Relaxed structures: Ga

Hydrostatic pressure was applied to Ga. The atoms and the lattice relaxed at each pressure.

Ga (Cmce), relaxed in PBE (VASP):
{"group": "Cmce", "cell": {"a": 4.573, "b": 7.746, "c": 4.585}, "sites": [["Ga", "8f", 0, 0.1563, 0.9181]]}

Ga (Cmce), relaxed in LDA (GPAW):
{"group": "Cmce", "cell": {"a": 4.448, "b": 7.538, "c": 4.455}, "sites": [["Ga", "8f", 0, 0.1558, 0.9164]]}

Ga (Cmce), at 2 GPa, relaxed in PBE (VASP):
{"group": "Cmce", "cell": {"a": 4.518, "b": 7.657, "c": 4.52}, "sites": [["Ga", "8f", 0, 0.1558, 0.9172]]}

Ga (Cmce), at 4 GPa, relaxed in PBE (VASP):
{"group": "Cmce", "cell": {"a": 4.466, "b": 7.588, "c": 4.472}, "sites": [["Ga", "8f", 0, 0.1555, 0.917]]}

Ga (Cmce), at 8 GPa, relaxed in PBE (VASP):
{"group": "Cmce", "cell": {"a": 4.373, "b": 7.482, "c": 4.402}, "sites": [["Ga", "8f", 0, 0.155, 0.9173]]}

Ga (Cmce), at 8 GPa, relaxed in LDA (GPAW):
{"group": "Cmce", "cell": {"a": 4.283, "b": 7.34, "c": 4.325}, "sites": [["Ga", "8f", 0, 0.1548, 0.917]]}

Ga (Cmce), at 8 GPa, relaxed in r2SCAN (GPAW):
{"group": "Cmce", "cell": {"a": 4.318, "b": 7.405, "c": 4.394}, "sites": [["Ga", "8f", 0, 0.1549, 0.9167]]}
